Relaxed structures: ZrO2

In ZrO2, one Zr atom in 8 was replaced by In, Sb or Hf. All runs used one cell of 24 atoms, in which the atoms and the lattice relaxed.

In substituting for Zr in ZrO2 (P42/nmc), 1 in 8, relaxed in PBE (Quantum ESPRESSO):
{"group": "I-4m2", "cell": {"a": 7.297, "c": 10.545}, "sites": [["In", "2a", 0, 0, 0], ["O", "8i", 0, 0.2467, 0.6546], ["O", "8i", 0, 0.2483, 0.4065], ["O", "8i", 0, 0.254, 0.9008], ["O", "8i", 0, 0.2623, 0.1581], ["Zr", "2b", 0, 0, 0.5], ["Zr", "4f", 0, 0.5, 0.0013], ["Zr", "8h", 0.2494, 0.2506, 0.75]]}

Sb substituting for Zr in ZrO2 (P42/nmc), 1 in 8, spin-polarized, relaxed in PBE (Quantum ESPRESSO):
{"group": "I-4m2", "cell": {"a": 7.269, "c": 10.633}, "sites": [["O", "8i", 0, 0.248, 0.4049], ["O", "8i", 0, 0.2505, 0.6545], ["O", "8i", 0, 0.252, 0.9012], ["O", "8i", 0, 0.2591, 0.1555], ["Sb", "2a", 0, 0, 0], ["Zr", "2b", 0, 0, 0.5], ["Zr", "4f", 0, 0.5, 0.0039], ["Zr", "8h", 0.2496, 0.2504, 0.75]]}

Hf substituting for Zr in ZrO2 (P42/nmc), 1 in 8, relaxed in PBE (Quantum ESPRESSO):
{"group": "I-4m2", "cell": {"a": 7.236, "c": 10.549}, "sites": [["Hf", "2a", 0, 0, 0], ["O", "8i", 0, 0.2484, 0.153], ["O", "8i", 0, 0.2495, 0.9036], ["O", "8i", 0, 0.2502, 0.4032], ["O", "8i", 0, 0.2504, 0.6532], ["Zr", "2b", 0, 0, 0.5], ["Zr", "4f", 0, 0.5, 0.5006], ["Zr", "8h", 0.25, 0.25, 0.75]]}
